Magnetic moments of DyMn3CoC (P6/mmm)

The starting structure is that of SmCo4B (P6/mmm), with Sm replaced by Dy, the Co on one of its sites replaced by Mn, and B replaced by C.

VASP relaxed the atoms and the lattice in PBE, with PBE PAW potentials (C, Mn_pv, Co, Dy_3), a 520 eV cutoff, Gaussian smearing of 0.1 eV and 6×6×4 k-points along the computed cell's own vectors. The spins are collinear and spin–orbit coupling is left out, so no moment has an orbital part. An atom's moment is the part within a sphere round it, so the atoms' moments needn't add up to the cell's. In a test, such moments on V to Ni lay typically 0.2 to 0.4 μB from measured ordered moments. In a test, a search of spin orders like the one below ended with antiparallel spins for three in four known antiferromagnets, and with parallel ones for seven in eight ferromagnets.

Computing times, on virtual CPUs of a shared Intel Xeon server
Method | k-points | Work | Runs | Total CPU time
PBE (VASP) | 6×6×4 | 1 cell of 12 atoms, relaxed | 7 | 16 h
A total includes any relaxation, mostly from another method's geometry, and further runs for band edges, spin states, other properties or references, whose cells and meshes can differ.

The 4f electrons of Dy are frozen in the core, as in Dy³⁺, so no computed moment includes theirs. By Hund's rules the free ion has 10 μB, from spin and orbit together, and a crystal's field can lower that. The PBE formation energy is against the pure elements, each relaxed by the same method, and has no fitted corrections. In a test on known compounds, such values lay typically 0.05 eV per atom from measured enthalpies, and over 0.18 in one case of ten. It doesn't show whether the crystal is stable against other compounds.

The crystal is hexagonal (P6/mmm). Its 12-atom cell in fractional coordinates:
a, b, c = 5.108, 5.108, 6.844 Å; α, β, γ = 90°, 90°, 120°
C 0.6667 0.3333 0.5
C 0.3333 0.6667 0.5
Mn 0.5 0.5 0.7038
Mn 0.5 0 0.7038
Mn 0 0.5 0.7038
Mn 0.5 0.5 0.2962
Mn 0.5 0 0.2962
Mn 0 0.5 0.2962
Co 0.6667 0.3333 0
Co 0.3333 0.6667 0
Dy 0 0 0
Dy 0 0 0.5

Spin moments in μB, without the 4f electrons of Dy, in the same order of atoms:
PBE: −0.10 −0.10 1.98 1.98 1.98 1.98 1.98 1.98 1.43 1.43 −0.24 −0.11

Property | Method and value
Net spin moment of the 12-atom cell, without the 4f electrons of Dy | PBE gives 14.35 μB
Formation energy | PBE gives −0.066 eV/atom
Volume | PBE gives 12.89 Å³ per atom

In PBE the state given has parallel spins, and no gap or one of under 0.1 eV. Its spins started with sizes of 4 μB on Mn and 2.5 μB on Co. The crystal was first relaxed from a start with parallel spins, and two other patterns of signs were then tried at that geometry. The first state is the one given. The nearest other had antiparallel spins that cancel, and lay 16 meV per atom of Co or Mn above it. An order that wasn't tried may lie lower. The relaxation kept the symmetry of the atoms and their starting spins. Any distortions of under 0.02 Å were then averaged out.